Relaxed structures: SnC

The amount of Ga in SnC was varied, by putting it in place of one Sn atom (site 1 of 3) in cells of 48 and 12 atoms. In each cell the atoms and the lattice relaxed.

Ga substituting for Sn (site 1 of 3) in SnC (P63mc), 4.17% Ga, relaxed in PBE:
{"group": "P3m1", "cell": {"a": 7.164, "c": 17.587}, "sites": [["C", "1a", 0, 0, 0.2861], ["C", "1a", 0, 0, 0.9582], ["C", "1b", "1/3", "2/3", 0.4583], ["C", "1b", "1/3", "2/3", 0.7921], ["C", "1c", "2/3", "1/3", 0.126], ["C", "1c", "2/3", "1/3", 0.6246], ["C", "3d", 0.0009, 0.5004, 0.9594], ["C", "3d", 0.1603, 0.3206, 0.1277], ["C", "3d", 0.1666, 0.3332, 0.6252], ["C", "3d", 0.3327, 0.1664, 0.4573], ["C", "3d", 0.3337, 0.1669, 0.792], ["C", "3d", 0.5001, 0.0002, 0.2916], ["Ga", "1a", 0, 0, 0.1679], ["Sn", "1a", 0, 0, 0.834], ["Sn", "1b", "1/3", "2/3", 0.3332], ["Sn", "1b", "1/3", "2/3", 0.667], ["Sn", "1c", "2/3", "1/3", 0.0012], ["Sn", "1c", "2/3", "1/3", 0.4988], ["Sn", "3d", 0.0003, 0.5001, 0.8346], ["Sn", "3d", 0.0022, 0.5011, 0.1667], ["Sn", "3d", 0.1656, 0.3311, 0.0031], ["Sn", "3d", 0.1664, 0.3329, 0.4997], ["Sn", "3d", 0.3293, 0.1646, 0.3315], ["Sn", "3d", 0.3337, 0.1669, 0.667]]}

Ga substituting for Sn (site 1 of 3) in SnC (P63mc), 16.7% Ga, relaxed in PBE:
12
Lattice="3.5547 0 0 -1.7774 -3.0785 0 0 0 -17.4376" pbc="T T T"
C 1.777 -1.026 -16.768
Sn 1.777 -1.026 -14.586
C 0 -2.052 -13.82
Sn 0 -2.052 -11.624
C 0 0 -10.876
Sn 0 0 -8.663
C 0 -2.052 -7.926
Sn 0 -2.052 -5.697
C 1.777 -1.026 -4.986
Ga 1.777 -1.026 -2.938
C 0 0 -2.313
Sn 0 0 -0.138
